Relaxed structures: Tl3GaAlSb5

Biaxial strain was applied to Tl3GaAlSb5 in the (010) plane. Positive strain is tensile. Indices refer to the conventional cell of the ordered crystal (Imm2). On the tetragonal axes of the simpler crystal in which Al and Ga aren't told apart, (010) is of the type {100}. The atoms and the rest of the lattice relaxed, so that the only stress is the imposed one.

Tl3GaAlSb5 (Imm2), -1.6% biaxial strain in the (010) plane, relaxed in r2SCAN (VASP):
{"group": "Imm2", "cell": {"a": 4.491, "b": 4.619, "c": 32.01}, "sites": [["Al", "2a", 0, 0, 0.5978], ["Ga", "2a", 0, 0, 0.4014], ["Sb", "2b", 0, 0.5, 0.1435], ["Sb", "2b", 0, 0.5, 0.3575], ["Sb", "2b", 0, 0.5, 0.554], ["Sb", "2b", 0, 0.5, 0.7506], ["Sb", "2b", 0, 0.5, 0.9469], ["Tl", "2a", 0, 0, 0.1963], ["Tl", "2a", 0, 0, 0.8027], ["Tl", "2a", 0, 0, 0.9993]]}

Tl3GaAlSb5 (Imm2), -1.6% biaxial strain in the (010) plane, relaxed in PBEsol (VASP):
{"group": "Imm2", "cell": {"a": 4.471, "b": 4.607, "c": 31.826}, "sites": [["Al", "2b", 0, 0.5, 0.5978], ["Ga", "2b", 0, 0.5, 0.4012], ["Sb", "2a", 0, 0, 0.1438], ["Sb", "2a", 0, 0, 0.3575], ["Sb", "2a", 0, 0, 0.554], ["Sb", "2a", 0, 0, 0.7508], ["Sb", "2a", 0, 0, 0.9469], ["Tl", "2b", 0, 0.5, 0.1963], ["Tl", "2b", 0, 0.5, 0.8027], ["Tl", "2b", 0, 0.5, 0.9991]]}

Tl3GaAlSb5 (Imm2), -0.8% biaxial strain in the (010) plane, relaxed in r2SCAN (VASP):
{"group": "Imm2", "cell": {"a": 4.528, "b": 4.592, "c": 32.271}, "sites": [["Al", "2a", 0, 0, 0.5981], ["Ga", "2a", 0, 0, 0.4015], ["Sb", "2b", 0, 0.5, 0.1433], ["Sb", "2b", 0, 0.5, 0.3572], ["Sb", "2b", 0, 0.5, 0.5538], ["Sb", "2b", 0, 0.5, 0.7504], ["Sb", "2b", 0, 0.5, 0.9466], ["Tl", "2a", 0, 0, 0.1967], ["Tl", "2a", 0, 0, 0.803], ["Tl", "2a", 0, 0, 0.9995]]}

Tl3GaAlSb5 (Imm2), -0.8% biaxial strain in the (010) plane, relaxed in PBEsol (VASP):
{"group": "Imm2", "cell": {"a": 4.508, "b": 4.576, "c": 32.085}, "sites": [["Al", "2a", 0, 0, 0.598], ["Ga", "2a", 0, 0, 0.4014], ["Sb", "2b", 0, 0.5, 0.1436], ["Sb", "2b", 0, 0.5, 0.3572], ["Sb", "2b", 0, 0.5, 0.5536], ["Sb", "2b", 0, 0.5, 0.7505], ["Sb", "2b", 0, 0.5, 0.9466], ["Tl", "2a", 0, 0, 0.1967], ["Tl", "2a", 0, 0, 0.803], ["Tl", "2a", 0, 0, 0.9994]]}

Tl3GaAlSb5 (Imm2), +0.8% biaxial strain in the (010) plane, relaxed in r2SCAN (VASP):
{"group": "Imm2", "cell": {"a": 4.539, "b": 4.601, "c": 32.791}, "sites": [["Al", "2a", 0, 0, 0.4015], ["Ga", "2a", 0, 0, 0.5982], ["Sb", "2b", 0, 0.5, 0.1433], ["Sb", "2b", 0, 0.5, 0.3571], ["Sb", "2b", 0, 0.5, 0.5538], ["Sb", "2b", 0, 0.5, 0.7501], ["Sb", "2b", 0, 0.5, 0.9468], ["Tl", "2a", 0, 0, 0.1964], ["Tl", "2a", 0, 0, 0.8028], ["Tl", "2a", 0, 0, 0.9999]]}

Tl3GaAlSb5 (Imm2), +0.8% biaxial strain in the (010) plane, relaxed in PBEsol (VASP):
{"group": "Imm2", "cell": {"a": 4.515, "b": 4.581, "c": 32.602}, "sites": [["Al", "2b", 0, 0.5, 0.4015], ["Ga", "2b", 0, 0.5, 0.5982], ["Sb", "2a", 0, 0, 0.1434], ["Sb", "2a", 0, 0, 0.357], ["Sb", "2a", 0, 0, 0.5539], ["Sb", "2a", 0, 0, 0.7501], ["Sb", "2a", 0, 0, 0.947], ["Tl", "2b", 0, 0.5, 0.1964], ["Tl", "2b", 0, 0.5, 0.8026], ["Tl", "2b", 0, 0.5, 0]]}

Tl3GaAlSb5 (Imm2), +1.6% biaxial strain in the (010) plane, relaxed in r2SCAN (VASP):
{"group": "Imm2", "cell": {"a": 4.515, "b": 4.637, "c": 33.051}, "sites": [["Al", "2b", 0, 0.5, 0.4014], ["Ga", "2b", 0, 0.5, 0.598], ["Sb", "2a", 0, 0, 0.1435], ["Sb", "2a", 0, 0, 0.3573], ["Sb", "2a", 0, 0, 0.554], ["Sb", "2a", 0, 0, 0.7503], ["Sb", "2a", 0, 0, 0.947], ["Tl", "2b", 0, 0.5, 0.1962], ["Tl", "2b", 0, 0.5, 0.8025], ["Tl", "2b", 0, 0.5, 0.9997]]}

Tl3GaAlSb5 (Imm2), +1.6% biaxial strain in the (010) plane, relaxed in PBEsol (VASP):
{"group": "Imm2", "cell": {"a": 4.487, "b": 4.617, "c": 32.861}, "sites": [["Al", "2a", 0, 0, 0.4013], ["Ga", "2a", 0, 0, 0.598], ["Sb", "2b", 0, 0.5, 0.1437], ["Sb", "2b", 0, 0.5, 0.3572], ["Sb", "2b", 0, 0.5, 0.5541], ["Sb", "2b", 0, 0.5, 0.7503], ["Sb", "2b", 0, 0.5, 0.9472], ["Tl", "2a", 0, 0, 0.1961], ["Tl", "2a", 0, 0, 0.8024], ["Tl", "2a", 0, 0, 0.9997]]}

Tl3GaAlSb5 (Imm2), +1.6% biaxial strain in the (010) plane, other dimensions held, relaxed in r2SCAN (VASP):
{"group": "Imm2", "cell": {"a": 4.565, "b": 4.637, "c": 33.051}, "sites": [["Al", "2b", 0, 0.5, 0.4015], ["Ga", "2b", 0, 0.5, 0.5982], ["Sb", "2a", 0, 0, 0.1434], ["Sb", "2a", 0, 0, 0.3572], ["Sb", "2a", 0, 0, 0.5538], ["Sb", "2a", 0, 0, 0.7501], ["Sb", "2a", 0, 0, 0.9468], ["Tl", "2b", 0, 0.5, 0.1964], ["Tl", "2b", 0, 0.5, 0.8028], ["Tl", "2b", 0, 0.5, 0.9999]]}

Tl3GaAlSb5 (Imm2), +1.6% biaxial strain in the (010) plane, other dimensions held, relaxed in PBEsol (VASP):
{"group": "Imm2", "cell": {"a": 4.545, "b": 4.617, "c": 32.861}, "sites": [["Al", "2a", 0, 0, 0.4015], ["Ga", "2a", 0, 0, 0.5982], ["Sb", "2b", 0, 0.5, 0.1434], ["Sb", "2b", 0, 0.5, 0.357], ["Sb", "2b", 0, 0.5, 0.5539], ["Sb", "2b", 0, 0.5, 0.7501], ["Sb", "2b", 0, 0.5, 0.947], ["Tl", "2a", 0, 0, 0.1964], ["Tl", "2a", 0, 0, 0.8026], ["Tl", "2a", 0, 0, 0]]}
